Pb2ZnI6 (P3m1)

Pb2ZnI6 was derived from Pb2CdI6 (P3m1; itself made from PbI2 by substitution) by replacing Cd by Zn.

We optimised the atoms and lattice with plane-wave rev-vdW-DF2 in Quantum ESPRESSO, keeping the symmetry. We then ran the hybrid HSE06@PBE (GPAW), r2SCAN (VASP) and PBEsol (VASP) on the result.

Computing times, on virtual CPUs of a shared server
Method | k-points | One run
rev-vdW-DF2 (Quantum ESPRESSO) | 7×7×1 | 2.3 min on 6 CPUs
PBEsol (VASP) | 7×7×1 | not given
r2SCAN (VASP) | 7×7×1 | not given
HSE06@PBE (GPAW) | 4×4×1 | not given
One run is the wall time to compute the 9-atom cell from scratch, at fixed geometry with those k-points, plus any analysis of its bands, orbitals and charges, which differs between methods.

Spin-orbit coupling is left out of the properties listed below, though the crystal holds I and Pb. The formation energy's elemental references include the I2 molecule.

The crystal is trigonal (P3m1). Its primitive cell in POSCAR format:
Pb2ZnI6
1.0
2.1718 -3.7617 0
-4.3436 0 0
0 0 -21.2531
Zn I Pb
1 6 2
Direct
0.3333 0.6667 0.9997
0.6667 0.3333 0.5791
0.6667 0.3333 0.9271
0.3333 0.6667 0.4213
0 0 0.0723
0 0 0.7691
0.6667 0.3333 0.2312
0 0 0.3262
0.3333 0.6667 0.6741

Zn has 6 I at 2.94 Å; Pb has 6 I at 3.22 Å.

Property | Method and value
Band gap (eV) | rev-vdW-DF2 gives 1.40, HSE06@PBE gives 2.09, r2SCAN gives 1.79, PBEsol gives 1.41
Formation energy (eV/atom) | rev-vdW-DF2 gives −0.833
Volume per atom (Å³) | rev-vdW-DF2 gives 38.58
Harmonic-mean electron mass (m_e) | PBEsol gives 0.594
Harmonic-mean hole mass (m_e) | PBEsol gives 0.69

In rev-vdW-DF2 the gap is indirect; the valence edge is mainly I p; the conduction edge is mainly Zn s and I p. Local-orbital LDA in the program SIESTA disagrees on the harmonic-mean hole mass, giving 0.50 m_e.